Relaxed structures: InGa7As2Sb6

One point defect at a time was put into InGa7As2Sb6: Ga vacancy (site 1 of 7); As vacancy (next to 2 Ga and 2 In); Sb vacancy (site 2 of 6). The perfect cell has 32 atoms. Its lattice was held, and the atoms relaxed.

InGa7As2Sb6 (P1), relaxed in PBEsol:
32
Lattice="-7.0918 2.1407 -0.0044 0.0004 8.5644 -0.0012 2.5703 -4.28 -14.5964" pbc="T T T"
Sb -3.856 0.002 -13.294
Sb -3.856 4.284 -13.294
Ga -1.262 0.002 -12.828
Ga -1.262 4.284 -12.828
Sb -0.633 -2.14 -11.411
Sb -0.633 2.142 -11.411
Ga -5.132 0.002 -10.993
Ga -5.131 4.284 -10.994
Sb -4.481 2.142 -9.608
Sb -4.481 6.424 -9.609
Ga -1.904 2.142 -9.083
Ga -1.904 6.424 -9.084
Sb -1.268 0 -7.67
Sb -1.267 4.282 -7.67
Ga -5.755 2.142 -7.312
Ga -5.755 6.424 -7.313
Sb -5.124 4.282 -5.927
Sb -5.123 8.564 -5.927
Ga -2.553 0.001 -5.337
Ga -2.553 4.283 -5.337
As -2.084 2.141 -4.077
As -2.084 6.423 -4.078
In 0.509 2.143 -3.525
In 0.509 6.425 -3.526
As -5.792 2.142 -2.206
As -5.792 6.424 -2.207
Ga -3.327 2.142 -1.933
Ga -3.326 6.424 -1.933
Sb -2.573 4.282 -0.566
Sb -2.573 8.564 -0.566
Ga -7.046 2.141 -0.104
Ga -7.046 6.424 -0.104

A neutral Ga vacancy (site 1 of 7) in InGa7As2Sb6 (P1), 32-atom cell, relaxed in PBEsol:
31
Lattice="-7.0918 2.1407 -0.0044 0.0004 8.5644 -0.0012 2.5703 -4.28 -14.5964" pbc="T T T"
Sb -3.967 0.341 -13.576
Sb -3.942 4.049 -13.485
Ga -1.351 0.038 -12.976
Ga -1.36 4.269 -12.89
Sb -0.711 -2.106 -11.503
Sb -0.65 2.132 -11.463
Ga 1.948 -2.085 -11.162
Ga -5.112 4.265 -11.102
Sb -4.501 6.459 -9.73
Sb -4.528 2.137 -9.623
Ga -1.918 2.135 -9.122
Ga -1.914 6.431 -9.125
Sb -1.288 -0.002 -7.673
Sb -1.289 4.283 -7.697
Ga -5.741 6.434 -7.361
Ga -5.761 2.128 -7.251
Sb -5.121 4.311 -5.908
Sb -5.124 8.526 -5.87
Ga -2.523 -0.014 -5.281
Ga -2.526 4.284 -5.305
As -2.046 2.145 -4.032
As -2.038 6.403 -4.012
In 0.561 2.23 -3.41
In 0.577 6.286 -3.351
As -5.767 2.138 -2.175
Ga -3.294 2.199 -1.85
Ga -3.346 6.327 -1.864
As -5.866 6.362 -1.773
Sb -2.541 8.54 -0.573
Sb -2.274 4.274 -0.476
Ga -7.01 2.163 -0.027

A neutral Ga vacancy (site 1 of 7) in InGa7As2Sb6 (P1), 32-atom cell, relaxed in r2SCAN:
31
Lattice="-7.1155 2.1508 0.0005 -0.0022 8.596 -0.0002 2.5894 -4.2983 -14.6391" pbc="T T T"
Sb -3.976 0.246 -13.566
Sb -3.934 4.155 -13.476
Ga -1.351 0.039 -12.984
Ga -1.342 4.289 -12.917
Sb -0.706 -2.114 -11.517
Sb -0.654 2.145 -11.486
Ga 1.949 -2.092 -11.156
Ga -5.14 4.292 -11.107
Sb -4.514 6.484 -9.726
Sb -4.527 2.156 -9.641
Ga -1.918 2.148 -9.136
Ga -1.922 6.456 -9.138
Sb -1.278 0.001 -7.694
Sb -1.281 4.302 -7.712
Ga -5.761 6.46 -7.359
Ga -5.774 2.14 -7.273
Sb -5.132 4.325 -5.922
Sb -5.125 8.566 -5.891
Ga -2.526 -0.013 -5.303
Ga -2.539 4.297 -5.326
As -2.052 2.153 -4.047
As -2.027 6.422 -4.043
In 0.559 2.222 -3.43
In 0.586 6.309 -3.38
As -5.789 2.139 -2.194
Ga -3.312 2.192 -1.868
As -5.821 6.383 -1.851
Ga -3.322 6.358 -1.895
Sb -2.57 8.57 -0.579
Sb -2.355 4.278 -0.475
Ga -7.057 2.168 -0.07

A neutral As vacancy (next to 2 Ga and 2 In) in InGa7As2Sb6 (P1), 32-atom cell, relaxed in PBEsol:
31
Lattice="-7.0918 2.1407 -0.0044 0.0004 8.5644 -0.0012 2.5703 -4.28 -14.5964" pbc="T T T"
Sb -3.871 0.164 -13.447
Sb -3.901 4.125 -13.443
Ga -1.322 4.262 -12.874
Ga -1.294 0.03 -12.833
Sb -0.673 -2.144 -11.459
Sb -0.63 2.154 -11.423
Ga -5.136 0.064 -11.063
Ga -5.109 4.225 -11.033
Sb -4.504 6.435 -9.675
Sb -4.543 2.13 -9.505
Ga -1.928 2.148 -9.096
Ga -1.925 6.421 -9.102
Sb -1.303 0 -7.671
Sb -1.295 4.285 -7.672
Ga -5.754 6.425 -7.299
Ga -5.809 2.134 -7.112
Sb -5.244 4.343 -5.737
Sb -5.198 8.495 -5.735
Ga -2.571 0.034 -5.33
Ga -2.636 4.251 -5.347
As -1.988 6.401 -4.177
As -2.055 2.163 -4.068
In 0.487 2.439 -3.132
In 0.551 6.103 -3.14
As -5.868 2.132 -2.245
Ga -3.425 2.144 -2.013
Ga -2.842 6.433 -1.923
Ga -6.935 6.418 -0.797
Sb -2.572 4.214 -0.583
Sb -2.529 8.643 -0.561
Ga -6.948 2.147 -0.053

A neutral As vacancy (next to 2 Ga and 2 In) in InGa7As2Sb6 (P1), 32-atom cell, relaxed in r2SCAN:
31
Lattice="-7.1155 2.1508 0.0005 -0.0022 8.596 -0.0002 2.5894 -4.2983 -14.6391" pbc="T T T"
Sb -3.873 0.146 -13.47
Sb -3.899 4.151 -13.471
Ga -1.291 0.029 -12.867
Ga -1.316 4.277 -12.898
Sb -0.662 -2.15 -11.488
Sb -0.626 2.158 -11.452
Ga -5.148 0.057 -11.082
Ga -5.124 4.244 -11.062
Sb -4.513 6.456 -9.691
Sb -4.545 2.14 -9.54
Ga -1.929 2.155 -9.117
Ga -1.928 6.447 -9.126
Sb -1.296 0 -7.692
Sb -1.295 4.303 -7.694
Ga -5.775 6.447 -7.315
Ga -5.819 2.146 -7.145
Sb -5.248 4.357 -5.761
Sb -5.206 8.531 -5.767
Ga -2.578 0.034 -5.351
Ga -2.637 4.272 -5.361
As -2.004 6.431 -4.175
As -2.076 2.17 -4.08
In 0.477 2.413 -3.156
In 0.559 6.151 -3.168
As -5.877 2.14 -2.227
Ga -3.428 2.156 -2.011
Ga -2.84 6.465 -1.922
Ga -6.973 6.433 -0.777
Sb -2.592 4.243 -0.588
Sb -2.546 8.673 -0.556
Ga -6.978 2.155 -0.045

A neutral Sb vacancy (site 2 of 6) in InGa7As2Sb6 (P1), 32-atom cell, relaxed in PBEsol:
31
Lattice="-7.0918 2.1407 -0.0044 0.0004 8.5644 -0.0012 2.5703 -4.28 -14.5964" pbc="T T T"
Ga -4.384 2.156 -14.551
Sb -3.635 4.362 -13.17
Sb -3.948 -0.042 -13.11
Ga -0.946 4.459 -12.691
Ga -1.346 -0.342 -12.264
Sb -0.584 2.123 -11.396
Ga 1.059 -2.557 -11.35
Ga -5.079 4.174 -10.927
Sb -4.592 1.826 -9.788
Sb -4.547 6.493 -9.739
Ga -1.817 6.794 -9.606
Ga -1.979 2.209 -9.121
Sb -1.35 4.534 -7.949
Sb -1.271 0.074 -7.699
Ga -5.73 2.144 -7.42
Ga 1.286 4.306 -7.399
Sb -5.122 4.306 -6.01
Sb -5.156 8.569 -5.95
Ga -2.515 4.395 -5.453
Ga -2.573 -0.007 -5.315
As -2.037 2.21 -4.14
As -2.068 6.425 -3.991
In 0.565 2.143 -3.544
In 0.559 6.426 -3.485
As -5.682 2.16 -2.2
As -5.783 6.407 -2.126
Ga -3.194 2.205 -1.909
Ga -3.313 6.338 -1.769
Sb -2.462 8.57 -0.559
Sb -2.601 4.215 -0.216
Ga -6.93 2.148 -0.087
